Relaxed structures: Mo2Se3Te

One point defect at a time was put into Mo2Se3Te: Se vacancy (site 3 of 3); Te interstitial; H interstitial. The perfect cell has 24 atoms. Its lattice was held, and the atoms relaxed.

A neutral Se vacancy (site 3 of 3) in Mo2Se3Te (P3m1), 24-atom cell, relaxed in PBE+D3(BJ) (VASP):
{"group": "P3m1", "cell": {"a": 6.664, "c": 12.972}, "sites": [["Mo", "1a", 0, 0, 0.7542], ["Mo", "1b", "1/3", "2/3", 0.2374], ["Mo", "3d", 0.3209, 0.1605, 0.2391], ["Mo", "3d", 0.5, 0, 0.7549], ["Se", "1b", "1/3", "2/3", 0.6272], ["Se", "1b", "1/3", "2/3", 0.8829], ["Se", "3d", 0.3323, 0.1662, 0.8826], ["Se", "3d", 0.334, 0.167, 0.627], ["Se", "3d", 0.5, 0, 0.1131], ["Te", "1a", 0, 0, 0.3881], ["Te", "3d", 0.5023, 0.0045, 0.3823]]}

A neutral H interstitial in Mo2Se3Te (P3m1), 24-atom cell, spin-polarized, relaxed in PBE+D3(BJ) (VASP):
{"group": "P3m1", "cell": {"a": 6.664, "c": 12.972}, "sites": [["H", "1b", "1/3", "2/3", 0.7533], ["Mo", "1a", 0, 0, 0.2377], ["Mo", "1c", "2/3", "1/3", 0.7528], ["Mo", "3d", 0.1636, 0.3272, 0.7528], ["Mo", "3d", 0.5001, 0.0003, 0.2376], ["Se", "1a", 0, 0, 0.6221], ["Se", "1a", 0, 0, 0.8836], ["Se", "1c", "2/3", "1/3", 0.111], ["Se", "3d", 0.1666, 0.3333, 0.1111], ["Se", "3d", 0.5018, 0.0035, 0.6232], ["Se", "3d", 0.5018, 0.0036, 0.8826], ["Te", "1c", "2/3", "1/3", 0.3843], ["Te", "3d", 0.1668, 0.3335, 0.3842]]}
